Relaxed structures: TaPt

In TaPt, every Ta atom was replaced by Cr, Fe, Zn or Nb. Each began in the structure of TaPt, and the atoms and the lattice relaxed within its symmetry.

TaPt (P4/mmm), relaxed in PBEsol (our DFT code):
{"group": "P4/mmm", "cell": {"a": 2.79, "c": 4.078}, "sites": [["Pt", "1d", 0.5, 0.5, 0.5], ["Ta", "1a", 0, 0, 0]]}

TaPt (P4/mmm), relaxed in r2SCAN-L (VASP):
{"group": "P4/mmm", "cell": {"a": 2.822, "c": 4.121}, "sites": [["Pt", "1d", 0.5, 0.5, 0.5], ["Ta", "1a", 0, 0, 0]]}

CrPt (P4/mmm), spin-polarized, not the ground state, relaxed in r2SCAN-L (VASP):
{"group": "P4/mmm", "cell": {"a": 2.673, "c": 3.834}, "sites": [["Cr", "1a", 0, 0, 0], ["Pt", "1d", 0.5, 0.5, 0.5]]}

ZnPt (P4/mmm), relaxed in r2SCAN-L (VASP):
{"group": "P4/mmm", "cell": {"a": 2.879, "c": 3.501}, "sites": [["Pt", "1d", 0.5, 0.5, 0.5], ["Zn", "1a", 0, 0, 0]]}

NbPt (P4/mmm), relaxed in PBEsol (our DFT code):
{"group": "P4/mmm", "cell": {"a": 2.785, "c": 4.083}, "sites": [["Nb", "1a", 0, 0, 0], ["Pt", "1d", 0.5, 0.5, 0.5]]}

NbPt (P4/mmm), relaxed in r2SCAN-L (VASP):
{"group": "P4/mmm", "cell": {"a": 2.82, "c": 4.122}, "sites": [["Nb", "1a", 0, 0, 0], ["Pt", "1d", 0.5, 0.5, 0.5]]}

FePt (P4/mmm), held on the lattice of TaPt, spin-polarized, relaxed in PBEsol (our DFT code):
{"group": "P4/mmm", "cell": {"a": 2.79, "c": 4.078}, "sites": [["Fe", "1a", 0, 0, 0], ["Pt", "1d", 0.5, 0.5, 0.5]]}

FePt (P4/mmm), held on the lattice of TaPt, spin-polarized, relaxed in LDA (Quantum ESPRESSO):
{"group": "P4/mmm", "cell": {"a": 2.769, "c": 4.052}, "sites": [["Fe", "1a", 0, 0, 0], ["Pt", "1d", 0.5, 0.5, 0.5]]}

FePt (P4/mmm), held on the lattice of TaPt, spin-polarized, relaxed in r2SCAN-L (VASP):
{"group": "P4/mmm", "cell": {"a": 2.822, "c": 4.121}, "sites": [["Fe", "1a", 0, 0, 0], ["Pt", "1d", 0.5, 0.5, 0.5]]}

FePt (P4/mmm), held on the lattice of TaPt, spin-polarized, relaxed in r2SCAN (GPAW):
{"group": "P4/mmm", "cell": {"a": 2.81, "c": 4.11}, "sites": [["Fe", "1a", 0, 0, 0], ["Pt", "1d", 0.5, 0.5, 0.5]]}

FePt (P4/mmm), held on the lattice of TaPt, spin-polarized, relaxed in HSE06 (our DFT code):
{"group": "P4/mmm", "cell": {"a": 2.796, "c": 4.106}, "sites": [["Fe", "1a", 0, 0, 0], ["Pt", "1d", 0.5, 0.5, 0.5]]}
